Relaxed structures: Sc2GeSe4

In Sc2GeSe4, every Se atom was replaced by O or S. Each began in the structure of Sc2GeSe4, and the atoms and the lattice relaxed within its symmetry.

Sc2GeSe4 (R-3m), relaxed in rVV10 (our DFT code):
{"group": "R-3m", "cell": {"a": 3.774, "c": 44.932}, "sites": [["Ge", "3a", 0, 0, 0], ["Sc", "6c", 0, 0, 0.1317], ["Se", "6c", 0, 0, 0.2996], ["Se", "6c", 0, 0, 0.4343]]}

Sc2GeSe4 (R-3m), relaxed in LDA (CP2K):
{"group": "R-3m", "cell": {"a": 3.646, "c": 43.7}, "sites": [["Ge", "3a", 0, 0, 0], ["Sc", "6c", 0, 0, 0.1315], ["Se", "6c", 0, 0, 0.2997], ["Se", "6c", 0, 0, 0.4331]]}

Sc2GeO4 (R-3m), relaxed in rVV10 (our DFT code):
{"group": "R-3m", "cell": {"a": 3.244, "c": 33.916}, "sites": [["Ge", "3a", 0, 0, 0], ["O", "6c", 0, 0, 0.3068], ["O", "6c", 0, 0, 0.436], ["Sc", "6c", 0, 0, 0.1196]]}

Sc2GeO4 (R-3m), relaxed in LDA (CP2K):
{"group": "R-3m", "cell": {"a": 3.137, "c": 33.793}, "sites": [["Ge", "3a", 0, 0, 0], ["O", "6c", 0, 0, 0.3076], ["O", "6c", 0, 0, 0.435], ["Sc", "6c", 0, 0, 0.1208]]}

Sc2GeS4 (R-3m), relaxed in rVV10 (our DFT code):
{"group": "R-3m", "cell": {"a": 3.626, "c": 42.983}, "sites": [["Ge", "3a", 0, 0, 0], ["S", "6c", 0, 0, 0.3012], ["S", "6c", 0, 0, 0.4343], ["Sc", "6c", 0, 0, 0.13]]}

Sc2GeS4 (R-3m), relaxed in LDA (CP2K):
{"group": "R-3m", "cell": {"a": 3.499, "c": 41.65}, "sites": [["Ge", "3a", 0, 0, 0], ["S", "6c", 0, 0, 0.3009], ["S", "6c", 0, 0, 0.4325], ["Sc", "6c", 0, 0, 0.1297]]}

Sc2GeS4 (R-3m), held on the lattice of Sc2GeSe4, relaxed in r2SCAN+D3(BJ) (our DFT code):
{"group": "R-3m", "cell": {"a": 3.699, "c": 45.205}, "sites": [["Ge", "3a", 0, 0, 0], ["S", "6c", 0, 0, 0.3043], ["S", "6c", 0, 0, 0.4383], ["Sc", "6c", 0, 0, 0.1309]]}

Sc2GeS4 (R-3m), held on the lattice of Sc2GeSe4, relaxed in rVV10 (our DFT code):
{"group": "R-3m", "cell": {"a": 3.774, "c": 44.919}, "sites": [["Ge", "3a", 0, 0, 0], ["S", "6c", 0, 0, 0.3031], ["S", "6c", 0, 0, 0.4386], ["Sc", "6c", 0, 0, 0.1303]]}

Sc2GeS4 (R-3m), held on the lattice of Sc2GeSe4, relaxed in LDA (CP2K):
{"group": "R-3m", "cell": {"a": 3.647, "c": 43.691}, "sites": [["Ge", "3a", 0, 0, 0], ["S", "6c", 0, 0, 0.3031], ["S", "6c", 0, 0, 0.437], ["Sc", "6c", 0, 0, 0.1303]]}
